Relaxed structures: InGa3Se2S2

In InGa3Se2S2, one In atom in 4 was replaced by Zn, Ge or Pb. All runs used one cell of 32 atoms, in which the atoms and the lattice relaxed.

InGa3Se2S2 (P3m1), relaxed in PBE+D3(BJ) (GPAW):
{"group": "P3m1", "cell": {"a": 3.755, "c": 15.984}, "sites": [["Ga", "1a", 0, 0, 0.3295], ["Ga", "1b", "1/3", "2/3", 0.6791], ["Ga", "1b", "1/3", "2/3", 0.8326], ["In", "1a", 0, 0, 0.1659], ["S", "1a", 0, 0, 0.8964], ["S", "1b", "1/3", "2/3", 0.0876], ["Se", "1a", 0, 0, 0.6042], ["Se", "1b", "1/3", "2/3", 0.4046]]}

Zn substituting for In in InGa3Se2S2 (P3m1), 1 in 4, spin-polarized, relaxed in PBE+D3(BJ) (GPAW):
{"group": "P3m1", "cell": {"a": 7.518, "c": 15.593}, "sites": [["Ga", "1a", 0, 0, 0.6853], ["Ga", "1b", "1/3", "2/3", 0.1642], ["Ga", "1b", "1/3", "2/3", 0.3221], ["Ga", "3d", 0.3332, 0.1666, 0.3216], ["Ga", "3d", 0.3333, 0.1666, 0.164], ["Ga", "3d", 0.5008, 0.0015, 0.6686], ["In", "3d", 0.5007, 0.0014, 0.8359], ["S", "1a", 0, 0, 0.0995], ["S", "1b", "1/3", "2/3", 0.9141], ["S", "3d", 0.3226, 0.1613, 0.9094], ["S", "3d", 0.5, 0, 0.0995], ["Se", "1a", 0, 0, 0.3978], ["Se", "1b", "1/3", "2/3", 0.593], ["Se", "3d", 0.3255, 0.1627, 0.5963], ["Se", "3d", 0.5003, 0.0005, 0.398], ["Zn", "1a", 0, 0, 0.8443]]}

Ge substituting for In in InGa3Se2S2 (P3m1), 1 in 4, spin-polarized, relaxed in PBE+D3(BJ) (GPAW):
{"group": "P3m1", "cell": {"a": 7.505, "c": 15.925}, "sites": [["Ga", "1a", 0, 0, 0.6747], ["Ga", "1b", "1/3", "2/3", 0.1667], ["Ga", "1b", "1/3", "2/3", 0.3212], ["Ga", "3d", 0, 0.5, 0.6689], ["Ga", "3d", 0.3339, 0.1669, 0.3212], ["Ga", "3d", 0.334, 0.167, 0.1669], ["Ge", "1a", 0, 0, 0.8431], ["In", "3d", 0.004, 0.502, 0.8329], ["S", "1a", 0, 0, 0.1032], ["S", "1b", "1/3", "2/3", 0.9148], ["S", "3d", 0.3273, 0.1637, 0.9113], ["S", "3d", 0.5002, 0.0004, 0.1022], ["Se", "1a", 0, 0, 0.3961], ["Se", "1b", "1/3", "2/3", 0.5939], ["Se", "3d", 0.3329, 0.1665, 0.5951], ["Se", "3d", 0.5, 0.0001, 0.3968]]}

Pb substituting for In in InGa3Se2S2 (P3m1), 1 in 4, spin-polarized, relaxed in PBE+D3(BJ) (GPAW):
{"group": "P3m1", "cell": {"a": 7.545, "c": 16.033}, "sites": [["Ga", "1a", 0, 0, 0.6567], ["Ga", "1b", "1/3", "2/3", 0.1682], ["Ga", "1b", "1/3", "2/3", 0.3212], ["Ga", "3d", 0.3339, 0.1669, 0.1679], ["Ga", "3d", 0.334, 0.167, 0.3211], ["Ga", "3d", 0.5018, 0.0036, 0.6702], ["In", "3d", 0.5022, 0.0044, 0.8344], ["Pb", "1a", 0, 0, 0.8371], ["S", "1a", 0, 0, 0.1049], ["S", "1b", "1/3", "2/3", 0.9092], ["S", "3d", 0.0003, 0.5002, 0.1047], ["S", "3d", 0.3503, 0.1752, 0.9187], ["Se", "1a", 0, 0, 0.3949], ["Se", "1b", "1/3", "2/3", 0.5985], ["Se", "3d", 0.0001, 0.5, 0.3956], ["Se", "3d", 0.3454, 0.1727, 0.5906]]}
